Relaxed structures: TaNb2Mo3

Biaxial strain was applied to TaNb2Mo3 in the (001) plane. Positive strain is tensile. Indices refer to the conventional cell of the ordered crystal (P2/m). The atoms and the rest of the lattice relaxed, so that the only stress is the imposed one.

TaNb2Mo3 (P2/m), relaxed in PBEsol (VASP):
{"group": "P2/m", "cell": {"a": 2.791, "b": 4.468, "c": 7.845, "beta": 90.49}, "sites": [["Mo", "1a", 0, 0, 0], ["Mo", "2m", 0.3368, 0, 0.6667], ["Nb", "2n", 0.3352, 0.5, 0.1664], ["Ta", "1f", 0, 0.5, 0.5]]}

TaNb2Mo3 (P2/m), -0.5% biaxial strain in the (001) plane, relaxed in r2SCAN (VASP):
{"group": "P2/m", "cell": {"a": 2.807, "b": 4.465, "c": 7.967, "beta": 90.93}, "sites": [["Mo", "1a", 0, 0, 0], ["Mo", "2m", 0.3374, 0, 0.6665], ["Nb", "2n", 0.3351, 0.5, 0.1665], ["Ta", "1f", 0, 0.5, 0.5]]}

TaNb2Mo3 (P2/m), -0.5% biaxial strain in the (001) plane, relaxed in PBEsol (VASP):
{"group": "P2/m", "cell": {"a": 2.777, "b": 4.445, "c": 7.896, "beta": 90.71}, "sites": [["Mo", "1a", 0, 0, 0], ["Mo", "2m", 0.3371, 0, 0.6667], ["Nb", "2n", 0.335, 0.5, 0.1664], ["Ta", "1f", 0, 0.5, 0.5]]}

TaNb2Mo3 (P2/m), -1% biaxial strain in the (001) plane, relaxed in r2SCAN (VASP):
{"group": "P2/m", "cell": {"a": 2.793, "b": 4.442, "c": 8.029, "beta": 91.23}, "sites": [["Mo", "1a", 0, 0, 0], ["Mo", "2m", 0.3377, 0, 0.6666], ["Nb", "2n", 0.3349, 0.5, 0.1666], ["Ta", "1f", 0, 0.5, 0.5]]}

TaNb2Mo3 (P2/m), -1% biaxial strain in the (001) plane, relaxed in PBEsol (VASP):
{"group": "P2/m", "cell": {"a": 2.763, "b": 4.423, "c": 7.951, "beta": 90.94}, "sites": [["Mo", "1a", 0, 0, 0], ["Mo", "2m", 0.3373, 0, 0.6667], ["Nb", "2n", 0.3348, 0.5, 0.1665], ["Ta", "1f", 0, 0.5, 0.5]]}

TaNb2Mo3 (P2/m), -1.5% biaxial strain in the (001) plane, relaxed in r2SCAN (VASP):
{"group": "P2/m", "cell": {"a": 2.779, "b": 4.42, "c": 8.092, "beta": 91.48}, "sites": [["Mo", "1a", 0, 0, 0], ["Mo", "2m", 0.3379, 0, 0.6666], ["Nb", "2n", 0.3347, 0.5, 0.1667], ["Ta", "1f", 0, 0.5, 0.5]]}

TaNb2Mo3 (P2/m), -1.5% biaxial strain in the (001) plane, relaxed in PBEsol (VASP):
{"group": "P2/m", "cell": {"a": 2.749, "b": 4.401, "c": 8.007, "beta": 91.15}, "sites": [["Mo", "1a", 0, 0, 0], ["Mo", "2m", 0.3376, 0, 0.6667], ["Nb", "2n", 0.3346, 0.5, 0.1665], ["Ta", "1f", 0, 0.5, 0.5]]}

TaNb2Mo3 (P2/m), -1.5% biaxial strain in the (001) plane, other dimensions held, relaxed in r2SCAN (VASP):
{"group": "P2/m", "cell": {"a": 2.779, "b": 4.42, "c": 7.91, "beta": 90.64}, "sites": [["Mo", "1a", 0, 0, 0], ["Mo", "2m", 0.3375, 0, 0.6667], ["Nb", "2n", 0.3352, 0.5, 0.1664], ["Ta", "1f", 0, 0.5, 0.5]]}

TaNb2Mo3 (P2/m), -1.5% biaxial strain in the (001) plane, other dimensions held, relaxed in PBEsol (VASP):
{"group": "P2/m", "cell": {"a": 2.749, "b": 4.401, "c": 7.845, "beta": 90.49}, "sites": [["Mo", "1a", 0, 0, 0], ["Mo", "2m", 0.3371, 0, 0.6668], ["Nb", "2n", 0.3351, 0.5, 0.1663], ["Ta", "1f", 0, 0.5, 0.5]]}
